Relaxed structures: Sr4Mg3Al

One point defect at a time was put into Sr4Mg3Al: Mg vacancy (8-fold site); Sr-on-Mg antisite (8-fold site); Al interstitial. The perfect cell has 32 atoms. Its lattice was held, and the atoms relaxed.

A neutral Mg vacancy (8-fold site) in Sr4Mg3Al (P4/mmm), 32-atom cell, relaxed in r2SCAN:
{"group": "I4/mmm", "cell": {"a": 8.2, "c": 33.573}, "sites": [["Al", "4d", 0, 0.5, 0.25], ["Al", "4e", 0, 0, 0.2539], ["Mg", "2a", 0, 0, 0], ["Mg", "4c", 0, 0.5, 0], ["Mg", "4e", 0, 0, 0.1266], ["Mg", "4e", 0, 0, 0.3663], ["Mg", "8g", 0, 0.5, 0.1291], ["Sr", "16m", 0.2465, 0.2465, 0.194], ["Sr", "16m", 0.2483, 0.2483, 0.4355]]}

A neutral Mg vacancy (8-fold site) in Sr4Mg3Al (P4/mmm), 32-atom cell, relaxed in PBEsol:
{"group": "I4/mmm", "cell": {"a": 8.069, "c": 33.031}, "sites": [["Al", "4d", 0, 0.5, 0.25], ["Al", "4e", 0, 0, 0.2537], ["Mg", "2a", 0, 0, 0], ["Mg", "4c", 0, 0.5, 0], ["Mg", "4e", 0, 0, 0.1265], ["Mg", "4e", 0, 0, 0.3664], ["Mg", "8g", 0, 0.5, 0.1292], ["Sr", "16m", 0.2463, 0.2463, 0.194], ["Sr", "16m", 0.2477, 0.2477, 0.4358]]}

A neutral Sr-on-Mg antisite (8-fold site) in Sr4Mg3Al (P4/mmm), 32-atom cell, relaxed in r2SCAN:
{"group": "I4/mmm", "cell": {"a": 8.2, "c": 33.573}, "sites": [["Al", "4d", 0, 0.5, 0.25], ["Al", "4e", 0, 0, 0.2461], ["Mg", "2a", 0, 0, 0], ["Mg", "4c", 0, 0.5, 0], ["Mg", "4e", 0, 0, 0.1371], ["Mg", "4e", 0, 0, 0.3738], ["Mg", "8g", 0, 0.5, 0.1327], ["Sr", "2b", 0, 0, 0.5], ["Sr", "16m", 0.2389, 0.2389, 0.0692], ["Sr", "16m", 0.2448, 0.2448, 0.3051]]}

A neutral Sr-on-Mg antisite (8-fold site) in Sr4Mg3Al (P4/mmm), 32-atom cell, relaxed in PBEsol:
{"group": "I4/mmm", "cell": {"a": 8.069, "c": 33.031}, "sites": [["Al", "4d", 0, 0.5, 0.25], ["Al", "4e", 0, 0, 0.2464], ["Mg", "2a", 0, 0, 0], ["Mg", "4c", 0, 0.5, 0], ["Mg", "4e", 0, 0, 0.1367], ["Mg", "4e", 0, 0, 0.3734], ["Mg", "8g", 0, 0.5, 0.1325], ["Sr", "2b", 0, 0, 0.5], ["Sr", "16m", 0.2395, 0.2395, 0.0688], ["Sr", "16m", 0.2449, 0.2449, 0.3052]]}

A neutral Al interstitial in Sr4Mg3Al (P4/mmm), 32-atom cell, relaxed in r2SCAN:
33
Lattice="0 8.2001 0 -8.2001 0 0 4.1 4.1 16.7864" pbc="T T T"
Mg -2.464 1.749 0.143
Mg -5.986 1.808 0.103
Mg -6.052 6.447 0.126
Mg -2.436 6.507 0.062
Sr -4.156 4.137 2.224
Sr -0.089 8.243 2.284
Sr -0.004 4.231 2.371
Sr -4.195 8.232 2.528
Mg -2.01 2.194 4.347
Mg -6.247 2.144 4.447
Mg -2.146 6.133 4.496
Mg -6.097 6.184 4.573
Sr 0.006 4.219 6.485
Sr -0.047 8.262 6.511
Sr -4.042 8.365 6.522
Sr -4.089 4.046 6.576
Al -6.027 6.223 8.183
Al -2.087 6.084 8.331
Al 1.854 2.191 8.406
Al -1.728 2.353 8.604
Sr -4.077 8.325 9.983
Sr 0.036 8.138 10.167
Sr 0.287 4.541 10.315
Sr -4.082 4.136 10.367
Mg -1.486 10.528 11.82
Mg 1.952 10.074 12.44
Mg -2.457 6.513 12.557
Mg 2.402 6.695 12.63
Al -3.522 9.288 12.934
Sr -0.031 4.329 14.333
Sr -4.13 3.975 14.583
Sr -0.345 8.379 14.622
Sr 3.793 8.028 15.545

A neutral Al interstitial in Sr4Mg3Al (P4/mmm), 32-atom cell, relaxed in PBEsol:
33
Lattice="0 8.0693 0 -8.0693 0 0 4.0347 4.0347 16.5156" pbc="T T T"
Mg -5.914 1.807 0.121
Mg -5.999 6.298 0.109
Mg -2.354 6.36 0.078
Mg -2.403 1.746 0.171
Sr -4.1 4.072 2.197
Sr -0.018 4.153 2.322
Sr -0.086 8.103 2.25
Sr -4.134 8.088 2.463
Mg -1.981 2.152 4.279
Mg -6.151 2.1 4.371
Mg -2.111 6.044 4.423
Mg -6.009 6.096 4.504
Sr 0.003 4.15 6.385
Sr -0.051 8.136 6.416
Sr -3.966 8.258 6.421
Sr -4.028 3.982 6.465
Al -5.913 6.145 8.051
Al -2.073 6.001 8.205
Al 1.839 2.152 8.28
Al -1.733 2.309 8.44
Sr -4.013 8.197 9.839
Sr 0.019 8.024 10.01
Sr 0.288 4.491 10.13
Sr -4.026 4.063 10.192
Mg -1.431 10.424 11.648
Mg 1.911 9.953 12.216
Mg -2.367 6.357 12.317
Mg 2.335 6.551 12.409
Al -3.437 9.144 12.733
Sr -0.027 4.246 14.148
Sr -4.065 3.915 14.35
Sr -0.329 8.236 14.38
Sr -4.336 7.877 15.267
